In2CF2 (P-3m1)

In2CF2 was derived from Y2CF2 (P-3m1) by replacing Y by In.

Method
PBEsol: plane-wave DFT (our DFT code), gave the structure
HSE06: hybrid DFT (VASP), at the PBEsol geometry
r2SCAN: meta-GGA DFT (VASP), relaxed for itself
B1WC: hybrid DFT (VASP), at the PBEsol geometry

Computing times, on virtual CPUs of a shared AMD EPYC server
Method | k-points | One run
PBEsol (our DFT code) | 8×8×4 | 5.9 s on 1 CPU
r2SCAN (VASP) | 8×8×4 | not given
B1WC (VASP) | 5×5×2 | not given
HSE06 (VASP) | 5×5×2 | not given
RPA@r2SCAN (VASP) | n/a | not given
One run is the wall time to compute the 5-atom cell from scratch, at fixed geometry with those k-points, plus any analysis of its bands, orbitals and charges, which differs between methods. The RPA's time for a cell covers about twenty starts of its program, on the primitive cell and several k-meshes, which count as one run.

The formation energy's elemental references include diamond-cubic C. B1WC is a global hybrid on the Wu-Cohen GGA, made for ferroelectric oxides.

Structure
Trigonal, P-3m1 (No. 164), with a = 3.561 Å, c = 5.963 Å
C 1a (0, 0, 0)
F 2d (2/3, 1/3, 0.387)
In 2d (1/3, 2/3, 0.198)

In has 3 C at 2.37 and 4 F at 2.34 to 2.47 Å.

Properties
Property | Method and value
Band gap (eV) | PBEsol gives 0.00, HSE06 gives 0.39, r2SCAN gives 0.00, B1WC gives 0.39
Formation energy (eV/atom) | PBEsol gives −0.782
Volume per atom (Å³) | PBEsol gives 13.09, r2SCAN gives 13.15
Bulk modulus (GPa) | PBEsol gives 113, r2SCAN gives 129
Shear modulus (GPa) | PBEsol gives 46, r2SCAN gives 55
Debye temperature from elasticity (K) | PBEsol gives 359, r2SCAN gives 396
Highest TO phonon at Γ (cm⁻¹) | PBEsol gives 455, r2SCAN gives 467

It has no band gap in PBEsol. The machine-learned potential SevenNet-0 has no result, as it relaxes the crystal to another structure.

Stability
At 0 K, PBEsol finds no imaginary vibration at the zone centre. The RPA's numerical error is about 5 meV per atom in a crystal with a clear gap and 15 in one without, or at times three times that, so it doesn't resolve smaller differences. In RPA@r2SCAN (VASP), at the PBEsol geometry and so with some strain energy, this crystal's formation energy from the elements is −0.910 eV/atom.